Crystal record: TiMo2Se2Te4 (P-6m2)

This crystal was modelled from WMo2Se2Te4 (P-6m2) by replacing W by Ti.

We optimised the atoms and lattice with plane-wave r2SCAN+rVV10 in VASP, keeping the symmetry. For comparison we relaxed it with rev-vdW-DF2 (VASP).

Computing times, on virtual CPUs of a shared Intel Xeon server
Method | k-points | One run
r2SCAN+rVV10 (VASP) | 11×11×2 | not given
rev-vdW-DF2 (VASP) | 11×11×2 | not given
OFR2 (VASP) | 11×11×2 | not given
PBEsol+DMFT (w2dynamics) | 12×12×2 | 12 min on 8 CPUs
One run is the wall time to compute the 9-atom cell from scratch, at fixed geometry with those k-points, plus any analysis of its bands, orbitals and charges, which differs between methods. DMFT's k-points and times are for primitive cells, which can have fewer atoms, and one run covers its bands and all the iterations of its loop.

The crystal is hexagonal (P-6m2). Its primitive cell in POSCAR format:
TiMo2Se2Te4
1.0
3.5284 0 0
-1.7642 3.0556 0
0 0 21.1808
Se Mo Te Ti
2 2 4 1
Direct
0.3333 0.6667 0.075
0.3333 0.6667 0.925
0.3333 0.6667 0.315
0.3333 0.6667 0.685
0 0 0.23
0 0 0.77
0 0 0.4002
0 0 0.5998
0 0 0

Ti has 6 Se at 2.58 Å.

Formation energy (eV/atom): r2SCAN+rVV10 gives −0.583, rev-vdW-DF2 gives −0.505
Volume per atom (Å³): r2SCAN+rVV10 gives 25.37, rev-vdW-DF2 gives 24.88

It has no band gap in r2SCAN+rVV10. Dynamical mean-field theory (PBEsol+DMFT in w2dynamics; U = 3.2 eV and J = 0.53 eV on Mo d; U = 3.7 eV and J = 0.57 eV on Ti d; a static U of 3 eV on Se p and 2 eV on Te p) describes the paramagnet at 600 K. Such results depend on U and J, and some true Mott insulators stay metals. The paramagnet is a Fermi liquid. It has a mass enhancement of 1.1 and no large unscreened d moment.